Na2CuBi3ZrS8 (C2/m)

Na2CuBi3ZrS8 was built from Ag3Bi3ZrS8 (R-3m) by replacing 66.7% of the Ag by Na in an ordered pattern, then replacing Ag by Cu.

Method
HSE06: hybrid DFT (VASP), gave the structure
r2SCAN: meta-GGA DFT (VASP), relaxed for itself
PET-OMat-S: machine-learned potential, relaxed for itself

Computing times, on virtual CPUs of a shared Intel Xeon server
Method | k-points | One run
HSE06 (VASP) | 2×2×2 | 9.3 min on 16 CPUs
r2SCAN (VASP) | 4×4×4 | 6.3 min on 16 CPUs
PET-OMat-S | n/a | under 1 s on 1 CPU
One run is the wall time to compute the 15-atom cell from scratch, at fixed geometry with those k-points, plus any analysis of its bands, orbitals and charges, which differs between methods. Semilocal runs correct the energies, forces and stresses of HSE06 (VASP) for a coarse k-mesh, and a single run's time leaves them out.

A machine-learned potential finds that this structure, once disturbed, distorts and gains at least 37 meV per atom. Spin-orbit coupling is left out of the properties listed below, though the crystal holds Bi. The formation energy's elemental references include the S8 molecule. The HSE06 k-mesh is coarse, which can put its gap about 0.05 eV off.

Structure
data_Na2CuBi3ZrS8
_symmetry_space_group_name_H-M 'C2/m'
_symmetry_Int_Tables_number 12
_cell_length_a 13.631
_cell_length_b 7.953
_cell_length_c 8.039
_cell_angle_alpha 90
_cell_angle_beta 126.09
_cell_angle_gamma 90
loop_
_atom_site_label
_atom_site_fract_x
_atom_site_fract_y
_atom_site_fract_z
S1 0.235 0 0.7403
S2 0.4998 0.27 0.2283
S3 0.2335 0 0.2264
Zr1 0 0 0
Na1 0.25 0.25 0.5
Cu1 0 0 0.5
Bi1 0.25 0.25 0
Bi2 0 0.5 0

Properties
Property | Method and value
Band gap (eV) | HSE06 gives 1.62, r2SCAN gives 0.79
Formation energy (eV/atom) | HSE06 gives −0.799, r2SCAN gives −0.874, PET-OMat-S gives −0.731
Volume per atom (Å³) | HSE06 gives 23.47, r2SCAN gives 23.28, PET-OMat-S gives 24.08
Bulk modulus (GPa) | PET-OMat-S gives 36
Harmonic-mean electron mass (m_e) | r2SCAN gives 0.279

In HSE06 the gap is indirect; the valence edge is mainly S p and Cu d; the conduction edge is mainly Bi p and Cu s.

Stability
At 0 K, PET-OMat-S finds it unstable, with imaginary vibration at the zone centre (down to 77i cm⁻¹).